Relaxed structures: VPt3S2Se6

The amount of Rh in a sheet of VPt3S2Se6 was varied, by putting it in place of one Pt atom (site 3 of 3) in cells of 36 and 24 atoms. In each cell the atoms and the in-plane lattice relaxed.

A sheet of VPt3S2Se6, spin-polarized, relaxed in HSE06:
12
Lattice="0 3.6089 0 -12.1759 0 0 0 0 15.9379" pbc="T T F"
Se -4.062 0 6.322
Se -7.018 1.804 6.716
Se -1.076 1.804 6.674
S -10.164 0 6.891
Pt -3.253 1.804 7.918
V -5.726 0 8.017
Pt -0.046 0 8.06
Pt -9.094 1.804 8.066
Se -7.968 0 9.308
Se -2.226 0 9.279
Se -11.215 1.804 9.436
S -5.119 1.804 9.446

A sheet of VPt3S2Se6, spin-polarized, relaxed in PBEsol:
12
Lattice="0 3.585 0 -12.1671 0 0 0 0 15.9379" pbc="T T F"
Se -4.055 0 6.288
Se -6.998 1.792 6.735
Se -1.09 1.792 6.675
S -10.162 0 6.906
Pt -3.283 1.792 7.91
V -5.687 0 8.011
Pt -0.056 0 8.066
Pt -9.079 1.792 8.073
Se -7.929 0 9.308
Se -2.233 0 9.284
Se -11.202 1.792 9.444
S -5.145 1.792 9.433

Rh substituting for Pt (site 3 of 3) in a sheet of VPt3S2Se6, 11.1% Rh, spin-polarized, relaxed in HSE06:
36
Lattice="0 10.7371 0 -12.1834 0 0 0 0 15.9379" pbc="T T F"
Se -4.108 3.575 6.344
Se -4.108 7.162 6.344
Se -4.094 0 6.369
Se -1.098 5.369 6.647
Se -7.025 1.744 6.663
Se -1.102 1.774 6.674
Se -7.012 5.369 6.714
Se -7.025 8.993 6.663
Se -1.102 8.963 6.674
S -10.198 0 6.862
S -10.176 3.567 6.864
S -10.176 7.17 6.864
Pt -3.265 1.789 7.946
Pt -3.25 5.369 7.922
Pt -3.265 8.948 7.946
Rh -0.046 0 8.041
Pt -9.097 1.773 8.023
Pt -0.042 3.572 8.036
Pt -9.102 5.369 8.041
Pt -0.042 7.165 8.036
Pt -9.097 8.964 8.023
V -5.719 0 8.102
V -5.729 3.546 8.069
V -5.729 7.191 8.069
Se -7.967 0 9.321
Se -2.182 0 9.286
Se -7.97 3.58 9.3
Se -2.194 3.58 9.28
Se -7.97 7.157 9.3
Se -2.194 7.157 9.28
Se -11.193 1.781 9.405
Se -11.209 5.369 9.421
S -5.112 5.369 9.446
Se -11.193 8.956 9.405
S -5.117 1.8 9.508
S -5.117 8.937 9.508

Rh substituting for Pt (site 3 of 3) in a sheet of VPt3S2Se6, 11.1% Rh, spin-polarized, relaxed in PBEsol:
36
Lattice="0 10.7201 0 -12.1398 0 0 0 0 15.9379" pbc="T T F"
Se -4.053 0 6.287
Se -4.097 3.565 6.306
Se -4.097 7.155 6.306
Se -6.971 1.791 6.713
Se -1.093 1.768 6.682
Se -1.103 5.36 6.653
Se -6.971 8.929 6.713
Se -1.093 8.952 6.682
Se -6.941 5.36 6.757
S -10.154 0 6.898
S -10.133 3.573 6.9
S -10.133 7.147 6.9
Pt -3.294 1.78 7.923
Pt -3.285 5.36 7.902
Pt -3.294 8.94 7.923
V -5.673 0 8.003
Rh -0.059 0 8.052
Pt -9.06 1.781 8.052
V -5.655 3.493 8.071
Pt -0.054 3.57 8.051
Pt -9.044 5.36 8.07
V -5.655 7.228 8.071
Pt -0.054 7.151 8.051
Pt -9.06 8.939 8.052
Se -7.913 0 9.302
Se -2.182 0 9.271
Se -7.909 3.564 9.317
Se -2.22 3.571 9.271
Se -2.22 7.15 9.271
Se -7.909 7.156 9.317
Se -11.17 1.771 9.416
Se -11.167 5.36 9.436
S -5.167 5.36 9.384
Se -11.17 8.949 9.416
S -5.127 1.744 9.489
S -5.127 8.976 9.489

Rh substituting for Pt (site 3 of 3) in a sheet of VPt3S2Se6, 11.1% Rh, spin-polarized, relaxed in r2SCAN:
36
Lattice="0 10.8043 0 -12.2296 0 0 0 0 15.9379" pbc="T T F"
Se -4.072 0 6.31
Se -4.115 3.599 6.325
Se -4.115 7.206 6.325
Se -1.081 5.402 6.646
Se -7.052 1.811 6.679
Se -1.08 1.787 6.673
Se -7.04 5.402 6.728
Se -7.052 8.994 6.679
Se -1.08 9.017 6.673
S -10.22 0 6.875
S -10.21 3.601 6.877
S -10.21 7.204 6.877
Pt -3.28 1.801 7.929
Pt -3.26 5.402 7.909
Pt -3.28 9.004 7.929
V -5.762 0 7.99
Rh -0.046 0 8.058
Pt -9.137 1.797 8.052
V -5.744 3.535 8.059
Pt -0.039 3.596 8.056
Pt -9.13 5.402 8.072
Pt -0.039 7.209 8.056
V -5.744 7.27 8.059
Pt -9.137 9.008 8.052
Se -8.01 0 9.325
Se -2.191 0 9.286
Se -8.006 3.599 9.34
Se -2.211 3.6 9.288
Se -8.006 7.205 9.34
Se -2.211 7.205 9.288
Se -11.245 1.79 9.434
S -5.17 5.402 9.381
Se -11.245 9.015 9.434
S -5.158 1.778 9.469
Se -11.252 5.402 9.455
S -5.158 9.026 9.469

Rh substituting for Pt (site 3 of 3) in a sheet of VPt3S2Se6, 16.7% Rh, spin-polarized, relaxed in HSE06:
24
Lattice="-12.1377 3.5894 0 0 -7.1788 0 0 0 15.9379" pbc="T T F"
Se -4.063 0 6.329
Se -4.115 -3.589 6.355
Se -1.089 -5.398 6.669
Se -6.958 -1.853 6.714
Se -1.089 -1.781 6.669
Se -6.958 1.853 6.714
S -10.138 -3.589 6.877
S -10.124 0 6.873
Pt -3.262 -5.375 7.931
Pt -3.262 -1.803 7.931
Pt -0.037 -3.589 8.039
Pt -9.061 -1.805 8.044
V -5.743 0 8
Rh -0.051 0 8.045
Pt -9.061 1.805 8.044
V -5.638 -3.589 8.127
Se -7.943 -3.589 9.313
Se -2.182 -3.589 9.276
Se -7.948 0 9.312
Se -2.192 0 9.269
Se -11.159 -1.805 9.406
Se -11.159 1.805 9.406
S -5.142 -5.373 9.461
S -5.142 -1.806 9.461

Rh substituting for Pt (site 3 of 3) in a sheet of VPt3S2Se6, 16.7% Rh, spin-polarized, relaxed in PBEsol:
24
Lattice="-12.1223 3.5692 0 0 -7.1384 0 0 0 15.9379" pbc="T T F"
Se -4.101 -3.569 6.301
Se -4.087 0 6.312
Se -1.102 -5.375 6.668
Se -6.937 -1.769 6.726
Se -1.102 -1.764 6.668
Se -6.937 1.769 6.726
S -10.133 -3.569 6.898
S -10.119 0 6.889
Pt -3.297 -5.354 7.923
Pt -3.297 -1.784 7.923
Pt -0.053 -3.569 8.039
Pt -9.04 -1.784 8.046
Rh -0.059 0 8.04
Pt -9.04 1.784 8.046
V -5.659 -3.569 8.054
V -5.63 0 8.09
Se -7.906 -3.569 9.307
Se -2.203 -3.569 9.27
Se -7.89 0 9.316
Se -2.178 0 9.258
Se -11.152 -1.801 9.408
Se -11.152 1.801 9.408
S -5.136 -5.347 9.474
S -5.136 -1.791 9.474

Rh substituting for Pt (site 3 of 3) in a sheet of VPt3S2Se6, 16.7% Rh, spin-polarized, relaxed in r2SCAN:
24
Lattice="-12.2172 3.5991 0 0 -7.1981 0 0 0 15.9379" pbc="T T F"
Se -4.132 -3.599 6.341
Se -4.085 0 6.314
Se -1.084 -5.414 6.662
Se -7.027 -1.851 6.698
Se -1.084 -1.784 6.662
Se -7.027 1.851 6.698
S -10.21 -3.599 6.876
S -10.198 0 6.866
Pt -3.276 -5.393 7.928
Pt -3.276 -1.805 7.928
Pt -0.037 -3.599 8.047
Pt -9.126 -1.807 8.05
V -5.793 0 7.984
Pt -9.126 1.807 8.05
V -5.682 -3.599 8.12
Rh -0.046 0 8.052
Se -8.001 -3.599 9.332
Se -2.191 -3.599 9.289
Se -8 0 9.33
Se -2.191 0 9.28
S -5.167 -5.395 9.45
Se -11.232 -1.81 9.43
S -5.167 -1.803 9.45
Se -11.232 1.81 9.43
